Crystal record: GaSb3P3As (Pm)

This crystal was derived from GaAl3P3As (Pm; itself made from AlP by substitution) by replacing Al by Sb.

PBEsol: plane-wave DFT (VASP), gave the structure
PET-OMat-S: machine-learned potential, relaxed for itself
r2SCAN: meta-GGA DFT (VASP), relaxed for itself

Computing times, on virtual CPUs of a shared Intel Xeon server
Method | k-points | One run
PBEsol (VASP) | 6×10×6 | 3.1 min on 1 CPU
r2SCAN (VASP) | 6×10×6 | 2.3 min on 4 CPUs
SCAN+rVV10 (VASP) | 6×10×6 | 3.2 min on 4 CPUs
HSE06 (VASP) | 4×6×4 | 18 min on 16 CPUs
PET-OMat-S | n/a | under 1 s on 1 CPU
One run is the wall time to compute the 8-atom cell from scratch, at fixed geometry with those k-points, plus any analysis of its bands, orbitals and charges, which differs between methods.

The cell's proportions changed by 87% as it relaxed. The formation energy's elemental references include orthorhombic P. The density of states is a broadened average over interpolated bands, and can be 20% or more from the value at the Fermi level itself.

The crystal is monoclinic (Pm). Its primitive cell in JSON:
{"lattice_angstrom": [[-0.2253, 0.0, -6.6613], [0.0, 3.8847, 0.0], [6.6861, 0.0, -2.1262]], "species": ["Sb", "Sb", "Sb", "P", "P", "P", "Ga", "As"], "fractional": [[0.9357, 0.5, 0.5552], [0.4539, 0.5, 0.0407], [0.4496, 0.0, 0.5434], [0.1699, 0.5, 0.8453], [0.6863, 0.0, 0.8501], [0.6722, 0.5, 0.3369], [0.9787, 0.0, 0.0066], [0.1537, 0.0, 0.3216]]}

Property | Method and value
Formation energy (eV/atom) | PBEsol gives 0.035, PET-OMat-S gives 0.047, r2SCAN gives 0.050
Volume per atom (Å³) | PBEsol gives 21.86, PET-OMat-S gives 23.60, r2SCAN gives 24.24
Bulk modulus (GPa) | PET-OMat-S gives 39
Density of states at E_F (states/eV per atom) | PBEsol gives 0.29, r2SCAN gives 0.15

It has no band gap in PBEsol.

At 0 K, PET-OMat-S finds no imaginary vibration in a supercell of 32 atoms. In PBEsol it is unstable against its elements.